Computed properties of Ag5Sn (C2/m)

The starting structure is a calculated one from the Alexandria database (agm003298894).

How was it computed?
We optimised the atoms and lattice with plane-wave r2SCAN in VASP, keeping the symmetry. For comparison we relaxed it with PBEsol (VASP), the machine-learned potential PET-OMat-S and TPSS (VASP).

Computing times, on virtual CPUs of a shared Intel Xeon server
Method | k-points | One run
r2SCAN (VASP) | 9×9×8 | 5.3 min on 2 CPUs
PBEsol (VASP) | 9×9×8 | 3.2 min on 1 CPU
TPSS (VASP) | 9×9×8 | 2.6 min on 4 CPUs
mTASK (VASP) | 9×9×8 | 26 min on 2 CPUs
HSE06 (VASP) | 8×8×6 | 31 min on 16 CPUs
PET-OMat-S | n/a | under 1 s on 1 CPU
One run is the wall time to compute the 6-atom cell from scratch, at fixed geometry with those k-points, plus any analysis of its bands, orbitals and charges, which differs between methods. HSE06 (VASP) takes its exact exchange from every second k-point along each axis.

Optical values are for the mean permittivity over polarisations, from direct transitions, broadened by 0.1 eV or more, and lack excitons, local fields and phonons. They have a k-mesh of their own (14×14×14), which can leave them a few per cent off. Free electrons have Gaussian fillings of 0.2 eV here, and an assumed damping of 0.1 eV. In tests on known metals, the reflectance of orange or red light was typically 5 points off, but up to 30 in coloured ones such as copper and gold. In tests on known crystals, the index and extinction at 193 nm were typically 0.1 off, and at times 0.6. The density of states is a broadened average over interpolated bands, and can be 20% or more from the value at the Fermi level itself.

Where are the atoms?
The crystal is monoclinic (C2/m). Its primitive cell in extended XYZ format, in Å:
6
Lattice="2.5579 -4.4366 -0.1069 2.5579 4.4366 -0.1069 -1.4932 0 4.8941" pbc="T T T"
Ag 0 0 0
Ag 2.558 -1.496 -0.107
Ag 2.558 1.496 -0.107
Ag 1.811 -2.96 2.34
Ag 1.811 2.96 2.34
Sn 1.811 0 2.34

What does the calculation predict?
Property | r2SCAN | PBEsol | PET-OMat-S | TPSS
Formation energy (eV/atom) | 0.018 | −0.030 | −0.017 | −0.037
Volume per atom (Å³) | 18.28 | 17.60 | 18.84 | 18.03
Reflectance at 589 nm (%) | 74.1 | 74.7 | n/a | 74.7
Refractive index at 589 nm | 1.59 | 1.49 | n/a | 1.49
Extinction coefficient at 193 nm | 1.43 | 1.47 | n/a | 1.46
Bulk modulus (GPa) | n/a | n/a | 80 | n/a
Density of states within 0.4 eV of E_F (states/eV per atom) | 0.25 | 0.26 | n/a | 0.27

It has no band gap in r2SCAN. It has none in HSE06 either.

What is known of its stability?
At 0 K, PET-OMat-S finds no imaginary vibration in a supercell of 48 atoms.